Relaxed structures: YSc3InN5

One point defect at a time was put into YSc3InN5: N vacancy (next to 2 In and 4 Sc); Sc vacancy (site 2 of 3). The perfect cell has 30 atoms. Its lattice was held, and the atoms relaxed.

A neutral N vacancy (next to 2 In and 4 Sc) in YSc3InN5 (Cm), 30-atom cell, relaxed in PBEsol (VASP):
29
Lattice="5.3884 -4.8831 0.0053 5.3884 4.8831 0.0053 -3.9121 0 6.8972" pbc="T T T"
In 0.026 0 0.033
In 5.313 -1.528 0.054
In 5.313 1.528 0.054
N 3.848 -3.255 0.721
N 3.848 3.255 0.721
Sc 2.356 -1.741 1.389
Sc 7.863 0 1.366
Sc 2.356 1.741 1.389
N 1.03 0 2.03
N 6.389 -1.616 2.078
N 6.389 1.616 2.078
Sc 4.873 -3.237 2.736
Sc 4.873 3.237 2.736
Sc 4.955 0 2.854
N 3.509 -1.622 3.358
N -1.865 0 3.42
N 3.509 1.622 3.358
Y 1.996 0 4.113
Y 1.973 -3.239 4.187
Y 1.973 3.239 4.187
N 0.394 -1.615 4.811
N 5.792 0 4.807
N 0.394 1.615 4.811
Sc -0.971 0 5.39
Sc 4.432 -1.633 5.57
Sc 4.432 1.633 5.57
N 3.064 -3.26 6.247
N 3.095 0 6.22
N 3.064 3.26 6.247

A neutral Sc vacancy (site 2 of 3) in YSc3InN5 (Cm), 30-atom cell, spin-polarized, relaxed in PBEsol (VASP):
29
Lattice="5.3884 -4.8831 0.0053 5.3884 4.8831 0.0053 -3.9121 0 6.8972" pbc="T T T"
In 5.373 -1.593 0.093
In 0.03 0 0.074
In 5.373 1.593 0.093
N 3.804 0 0.56
N 3.855 -3.243 0.756
N 3.855 3.243 0.756
Sc 2.525 -1.599 1.362
Sc 7.79 0 1.378
Sc 2.525 1.599 1.362
N 6.49 -1.753 2.006
N 6.49 1.753 2.006
N 1.013 0 2.063
Sc 4.883 -3.214 2.731
Sc 4.883 3.214 2.731
N -1.912 0 3.375
N 3.421 -1.759 3.478
N 3.421 1.759 3.478
Y 1.88 -3.291 4.143
Y 2.034 0 4.113
Y 1.88 3.291 4.143
N 0.379 -1.628 4.782
N 0.379 1.628 4.782
N 5.822 0 5.058
Sc 4.398 -1.637 5.524
Sc -0.971 0 5.486
Sc 4.398 1.637 5.524
N 3.059 -3.248 6.217
N 3.04 0 6.225
N 3.059 3.248 6.217
